Computed properties of Ba2Cd2In (Immm)

Ba2Cd2In was modelled from Ba2Ag2In (Immm) by replacing Ag by Cd.

How was it computed?
The geometry is from r2SCAN (500 eV cutoff) under symmetry constraints. Values from the hybrid HSE06 follow a separate relaxation.

Computing times, on virtual CPUs of a shared AMD EPYC server
Method | k-points | One run
r2SCAN | 10×10×10 | 3.1 min on 1 CPU
r2SCAN+SOC | 10×10×10 | 1.9 min on 4 CPUs
HSE06 | 8×8×8 | 48 s on 12 CPUs
HSEsol | 8×8×8 | 70 s on 8 CPUs
One run is the wall time to compute the 5-atom cell from scratch, at fixed geometry with those k-points, plus any analysis of its bands, orbitals and charges, which differs between methods.

The plasma energy is the unscreened one, from the bands' slopes on the Fermi surface, which was sampled on a fine grid of its own, and not on the k-mesh. It is not the plasmon's energy, which is shifted by transitions between bands. Among metals that have been measured, Drude fits to optical data mostly come within 10% of such values for simple and noble metals. They are up to about 40% lower for transition metals and their compounds, and lower still for strongly correlated ones. The mean over directions is a root mean square. The resistivity is only the part that phonons cause in a perfect, ordered crystal, by the Boltzmann equation with harmonic phonons and no thermal expansion. In tests, half of 74 compounds measured 1.1 to 2 times r2SCAN's value, or 1.2 to 2.1 times PBEsol's, in part from their defects. A quarter measured more, carbides often several times as much, and a few about a third less than was computed. With a mean free path under about 3 nm a real metal's resistivity begins to saturate. That is left out, and may be why PBEsol puts titanium's and vanadium's about 25% high. Vanadium's is 60% high in r2SCAN, which makes its coupling too strong. The mean over directions is the inverse of the mean conductivity, and is near a polycrystal's value. HSE06 tends to make a metal's bands too wide and its moments too large, so a GGA is often nearer to measurement.

Where are the atoms?
{"space_group": "Immm (No. 71)", "abc_angstrom": [5.051, 6.345, 10.855], "angles": [90, 90, 90], "sites": [["Cd", "4g", 0, 0.2582, 0], ["In", "2b", 0.5, 0, 0], ["Ba", "4i", 0, 0, 0.3053]]}

What is known of its stability?
At 0 K, r2SCAN finds no imaginary vibration in a supercell of 40 atoms.

What does the calculation predict?
Method | Formation energy (eV/atom) | Volume per atom (Å³) | Resistivity from phonons at 300 K (mean over directions), in μΩ cm | Drude plasma energy (mean over directions), in eV
r2SCAN | −0.417 | 34.79 | 100.3 | 3.39
HSE06 | −0.375 | 35.49 | n/a | n/a

It has no band gap in r2SCAN. It has none in HSE06 or HSEsol either.